Relaxed structures: Ta3Nb2VN6

Biaxial strain was applied to Ta3Nb2VN6 in the (0001) plane. Positive strain is tensile. The atoms and the rest of the lattice relaxed, so that the only stress is the imposed one.

Ta3Nb2VN6 (P3), relaxed in r2SCAN:
{"group": "P3", "cell": {"a": 5.171, "c": 5.73}, "sites": [["N", "3d", 0.0038, 0.3967, 0.9981], ["N", "3d", 0.0039, 0.3937, 0.5019], ["Nb", "1a", 0, 0, 0.0025], ["Nb", "1c", "2/3", "1/3", 0.7509], ["Ta", "1a", 0, 0, 0.4966], ["Ta", "1b", "1/3", "2/3", 0.2491], ["Ta", "1c", "2/3", "1/3", 0.2493], ["V", "1b", "1/3", "2/3", 0.7516]]}

Ta3Nb2VN6 (P3), -1.2% biaxial strain in the (0001) plane, relaxed in r2SCAN:
{"group": "P3", "cell": {"a": 5.109, "c": 5.762}, "sites": [["N", "3d", 0.004, 0.3984, 0.9975], ["N", "3d", 0.0041, 0.3956, 0.5025], ["Nb", "1a", 0, 0, 0.0022], ["Nb", "1c", "2/3", "1/3", 0.7509], ["Ta", "1a", 0, 0, 0.4969], ["Ta", "1b", "1/3", "2/3", 0.2491], ["Ta", "1c", "2/3", "1/3", 0.2493], ["V", "1b", "1/3", "2/3", 0.7516]]}

Ta3Nb2VN6 (P3), -1.2% biaxial strain in the (0001) plane, relaxed in PBE:
{"group": "P3", "cell": {"a": 5.131, "c": 5.783}, "sites": [["N", "3d", 0.0041, 0.3982, 0.997], ["N", "3d", 0.0043, 0.396, 0.503], ["Nb", "1a", 0, 0, 0.0015], ["Nb", "1c", "2/3", "1/3", 0.7509], ["Ta", "1a", 0, 0, 0.4977], ["Ta", "1b", "1/3", "2/3", 0.249], ["Ta", "1c", "2/3", "1/3", 0.2492], ["V", "1b", "1/3", "2/3", 0.7516]]}

Ta3Nb2VN6 (P3), +1.2% biaxial strain in the (0001) plane, relaxed in r2SCAN:
{"group": "P3", "cell": {"a": 5.233, "c": 5.702}, "sites": [["N", "3d", 0.0036, 0.3953, 0.9986], ["N", "3d", 0.0037, 0.3919, 0.5014], ["Nb", "1a", 0, 0, 0.0028], ["Nb", "1c", "2/3", "1/3", 0.7509], ["Ta", "1a", 0, 0, 0.4963], ["Ta", "1b", "1/3", "2/3", 0.2491], ["Ta", "1c", "2/3", "1/3", 0.2492], ["V", "1b", "1/3", "2/3", 0.7517]]}

Ta3Nb2VN6 (P3), +1.2% biaxial strain in the (0001) plane, relaxed in PBE:
{"group": "P3", "cell": {"a": 5.256, "c": 5.723}, "sites": [["N", "3d", 0.0038, 0.395, 0.9981], ["N", "3d", 0.0039, 0.3922, 0.5019], ["Nb", "1a", 0, 0, 0.0021], ["Nb", "1c", "2/3", "1/3", 0.7509], ["Ta", "1a", 0, 0, 0.497], ["Ta", "1b", "1/3", "2/3", 0.249], ["Ta", "1c", "2/3", "1/3", 0.2492], ["V", "1b", "1/3", "2/3", 0.7516]]}

Ta3Nb2VN6 (P3), +2.4% biaxial strain in the (0001) plane, relaxed in r2SCAN:
{"group": "P3", "cell": {"a": 5.295, "c": 5.676}, "sites": [["N", "3d", 0.0034, 0.3939, 0.9991], ["N", "3d", 0.0035, 0.3902, 0.5009], ["Nb", "1a", 0, 0, 0.003], ["Nb", "1c", "2/3", "1/3", 0.7509], ["Ta", "1a", 0, 0, 0.496], ["Ta", "1b", "1/3", "2/3", 0.2491], ["Ta", "1c", "2/3", "1/3", 0.2492], ["V", "1b", "1/3", "2/3", 0.7517]]}

Ta3Nb2VN6 (P3), +2.4% biaxial strain in the (0001) plane, relaxed in PBE:
{"group": "P3", "cell": {"a": 5.318, "c": 5.697}, "sites": [["N", "3d", 0.0036, 0.3936, 0.9987], ["N", "3d", 0.0037, 0.3905, 0.5014], ["Nb", "1a", 0, 0, 0.0024], ["Nb", "1c", "2/3", "1/3", 0.751], ["Ta", "1a", 0, 0, 0.4967], ["Ta", "1b", "1/3", "2/3", 0.249], ["Ta", "1c", "2/3", "1/3", 0.2492], ["V", "1b", "1/3", "2/3", 0.7516]]}

Ta3Nb2VN6 (P3), +2.4% biaxial strain in the (0001) plane, other dimensions held, relaxed in r2SCAN:
{"group": "P3", "cell": {"a": 5.295, "c": 5.73}, "sites": [["N", "3d", 0.003, 0.3936, 0.9994], ["N", "3d", 0.0031, 0.3899, 0.5006], ["Nb", "1a", 0, 0, 0.0034], ["Nb", "1c", "2/3", "1/3", 0.751], ["Ta", "1a", 0, 0, 0.4956], ["Ta", "1b", "1/3", "2/3", 0.249], ["Ta", "1c", "2/3", "1/3", 0.2492], ["V", "1b", "1/3", "2/3", 0.7518]]}

Ta3Nb2VN6 (P3), +2.4% biaxial strain in the (0001) plane, other dimensions held, relaxed in PBE:
{"group": "P3", "cell": {"a": 5.318, "c": 5.751}, "sites": [["N", "3d", 0.0033, 0.3933, 0.999], ["N", "3d", 0.0034, 0.3902, 0.5011], ["Nb", "1a", 0, 0, 0.0027], ["Nb", "1c", "2/3", "1/3", 0.751], ["Ta", "1a", 0, 0, 0.4964], ["Ta", "1b", "1/3", "2/3", 0.249], ["Ta", "1c", "2/3", "1/3", 0.2492], ["V", "1b", "1/3", "2/3", 0.7517]]}
